Relaxed structures: Mg2Ge

In Mg2Ge, one Mg atom in 32 was replaced by Cu or Ag. All runs used one cell of 48 atoms, in which the atoms and the lattice relaxed.

Cu substituting for Mg in Mg2Ge (Fm-3m), 1 in 32, relaxed in r2SCAN:
{"group": "I-43m", "cell": {"a": 12.697}, "sites": [["Cu", "2a", 0, 0, 0], ["Ge", "8c", 0.1236, 0.1236, 0.8764], ["Ge", "24g", 0.1244, 0.1244, 0.374], ["Mg", "6b", 0, 0, 0.5], ["Mg", "8c", 0.2499, 0.2499, 0.2499], ["Mg", "12d", 0, 0.25, 0.5], ["Mg", "12e", 0, 0, 0.2416], ["Mg", "24g", 0.0014, 0.2496, 0.7504]]}

Cu substituting for Mg in Mg2Ge (Fm-3m), 1 in 32, relaxed in PBEsol:
{"group": "I-43m", "cell": {"a": 12.686}, "sites": [["Cu", "2a", 0, 0, 0], ["Ge", "8c", 0.1228, 0.1228, 0.8772], ["Ge", "24g", 0.1244, 0.1244, 0.374], ["Mg", "6b", 0, 0, 0.5], ["Mg", "8c", 0.2497, 0.2497, 0.7503], ["Mg", "12d", 0, 0.25, 0.5], ["Mg", "12e", 0, 0, 0.2419], ["Mg", "24g", 0.0014, 0.2495, 0.7504]]}

Ag substituting for Mg in Mg2Ge (Fm-3m), 1 in 32, relaxed in r2SCAN:
{"group": "I-43m", "cell": {"a": 12.726}, "sites": [["Ag", "2a", 0, 0, 0], ["Ge", "8c", 0.1276, 0.1276, 0.8724], ["Ge", "24g", 0.1239, 0.1239, 0.3739], ["Mg", "6b", 0, 0, 0.5], ["Mg", "8c", 0.2481, 0.2481, 0.2481], ["Mg", "12d", 0, 0.25, 0.5], ["Mg", "12e", 0, 0, 0.242], ["Mg", "24g", 0.0022, 0.2503, 0.7497]]}

Ag substituting for Mg in Mg2Ge (Fm-3m), 1 in 32, relaxed in PBEsol:
{"group": "I-43m", "cell": {"a": 12.713}, "sites": [["Ag", "2a", 0, 0, 0], ["Ge", "8c", 0.127, 0.127, 0.873], ["Ge", "24g", 0.1238, 0.1238, 0.3737], ["Mg", "6b", 0, 0, 0.5], ["Mg", "8c", 0.2483, 0.2483, 0.2483], ["Mg", "12d", 0, 0.25, 0.5], ["Mg", "12e", 0, 0, 0.2418], ["Mg", "24g", 0.0022, 0.2503, 0.7497]]}
